Cubic Mg2AuIn from first principles

Mg2AuIn was derived from Mg2AuAg (I4/mmm) by replacing Ag by In.

How was it computed?
Our DFT code relaxed the cell in r2SCAN, with our DFT code's soft PAW datasets, plane waves to 500 eV, Gaussian smearing of 0.1 eV. A copy was also relaxed with PBEsol (our DFT code).

Computing times, on virtual CPUs of a shared AMD EPYC server
Method | k-points | One run
r2SCAN (our DFT code) | 11×11×11 | 26 s on 1 CPU
PBEsol (our DFT code) | 11×11×11 | 19 s on 1 CPU
r2SCAN-L (VASP) | 11×11×11 | not given
r2SCAN+SOC (our DFT code) | 11×11×11 | 38 s on 1 CPU
HSE06 (our DFT code) | 9×9×9 | 42 s on 6 CPUs
HSEsol+SOC (our DFT code) | 9×9×9 | 1.7 min on 16 CPUs
One run is the wall time to compute the 4-atom cell from scratch, at fixed geometry with those k-points, plus any analysis of its bands, orbitals and charges, which differs between methods.

A machine-learned potential finds that this structure, once disturbed, distorts and gains at least 16 meV per atom. The plasma energy is the unscreened one, from the bands' slopes on the Fermi surface, which was sampled on a fine grid of its own, and not on the k-mesh. It is not the plasmon's energy, which is shifted by transitions between bands. Among metals that have been measured, Drude fits to optical data mostly come within 10% of such values for simple and noble metals. They are up to about 40% lower for transition metals and their compounds, and lower still for strongly correlated ones. Spin-orbit coupling can matter with Au: in tests on metals with 5d elements, it lowered the plasma energy by 5% typically and 17% at most. The product ρλ of resistivity and mean free path follows from the Fermi surface alone, which was sampled on a fine grid of its own, and not on the k-mesh. It assumes one mean free path λ for all electrons, and gives neither ρ nor λ by itself. The smaller it is, the less resistivity a thin film's or wire's surfaces add. As a guide to real films it is rough: among metals that have been measured, fits to resistivity against thickness match it for some, and are larger for most, at times tenfold. Spin-orbit coupling can matter with Au: in tests on W and Pt, it raised ρλ by 10 to 25%.

Where are the atoms?
The crystal is cubic (Fm-3m). Its primitive cell in extended XYZ format, in Å:
4
Lattice="-2.4019 2.4019 3.3967 2.4019 -2.4019 3.3967 2.4019 2.4019 -3.3967" pbc="T T T"
Mg 0 2.402 1.698
Mg 2.402 0 1.698
In 0 0 0
Au 0 0 3.397

What is known of its stability?
At 0 K, PBEsol finds almost no stiffness against one strain, though local-orbital LDA in the program SIESTA finds no imaginary vibration at the zone centre.

What does the calculation predict?
Property | Method and value
Formation energy (eV/atom) | r2SCAN gives −0.321, PBEsol gives −0.312
Volume per atom (Å³) | r2SCAN gives 19.60, PBEsol gives 19.39
Drude plasma energy (mean over directions), in eV | r2SCAN gives 8.60, PBEsol gives 8.61
Resistivity times mean free path, ρλ (mean over directions), in 10⁻¹⁶ Ω m² | r2SCAN gives 9.16, PBEsol gives 8.76

It has no band gap in r2SCAN. It has none in HSE06 or HSEsol+SOC either.